Relaxed structures: Ti3Ga5

In Ti3Ga5, every Ti atom was replaced by Mn, Zr or Hf. Each began in the structure of Ti3Ga5, and the atoms and the lattice relaxed within its symmetry.

Ti3Ga5 (Pmmm), relaxed in PBEsol (GPAW):
{"group": "Pmmm", "cell": {"a": 3.821, "b": 3.967, "c": 8.063}, "sites": [["Ga", "1c", 0, 0, 0.5], ["Ga", "1f", 0.5, 0.5, 0], ["Ga", "1h", 0.5, 0.5, 0.5], ["Ga", "2r", 0, 0.5, 0.2351], ["Ti", "1a", 0, 0, 0], ["Ti", "2s", 0.5, 0, 0.2694]]}

Mn3Ga5 (Pmmm), spin-polarized, relaxed in PBEsol (GPAW):
{"group": "Pmmm", "cell": {"a": 3.734, "b": 3.777, "c": 7.745}, "sites": [["Ga", "1c", 0, 0, 0.5], ["Ga", "1f", 0.5, 0.5, 0], ["Ga", "1h", 0.5, 0.5, 0.5], ["Ga", "2s", 0.5, 0, 0.233], ["Mn", "1a", 0, 0, 0], ["Mn", "2r", 0, 0.5, 0.2626]]}

Zr3Ga5 (Pmmm), relaxed in PBEsol (GPAW):
{"group": "Pmmm", "cell": {"a": 3.964, "b": 4.124, "c": 8.611}, "sites": [["Ga", "1c", 0, 0, 0.5], ["Ga", "1f", 0.5, 0.5, 0], ["Ga", "1h", 0.5, 0.5, 0.5], ["Ga", "2r", 0, 0.5, 0.2364], ["Zr", "1a", 0, 0, 0], ["Zr", "2s", 0.5, 0, 0.2757]]}

Hf3Ga5 (Pmmm), relaxed in PBEsol (GPAW):
{"group": "Pmmm", "cell": {"a": 3.935, "b": 4.119, "c": 8.575}, "sites": [["Ga", "1c", 0, 0, 0.5], ["Ga", "1f", 0.5, 0.5, 0], ["Ga", "1h", 0.5, 0.5, 0.5], ["Ga", "2r", 0, 0.5, 0.2344], ["Hf", "1a", 0, 0, 0], ["Hf", "2s", 0.5, 0, 0.2745]]}

Zr3Ga5 (Pmmm), held on the lattice of Ti3Ga5, relaxed in r2SCAN (VASP):
{"group": "Pmmm", "cell": {"a": 3.836, "b": 3.996, "c": 8.081}, "sites": [["Ga", "1c", 0, 0, 0.5], ["Ga", "1f", 0.5, 0.5, 0], ["Ga", "1h", 0.5, 0.5, 0.5], ["Ga", "2r", 0, 0.5, 0.2432], ["Zr", "1a", 0, 0, 0], ["Zr", "2s", 0.5, 0, 0.2729]]}

Zr3Ga5 (Pmmm), held on the lattice of Ti3Ga5, relaxed in PBEsol (GPAW):
{"group": "Pmmm", "cell": {"a": 3.822, "b": 3.967, "c": 8.063}, "sites": [["Ga", "1c", 0, 0, 0.5], ["Ga", "1f", 0.5, 0.5, 0], ["Ga", "1h", 0.5, 0.5, 0.5], ["Ga", "2r", 0, 0.5, 0.2433], ["Zr", "1a", 0, 0, 0], ["Zr", "2s", 0.5, 0, 0.2721]]}
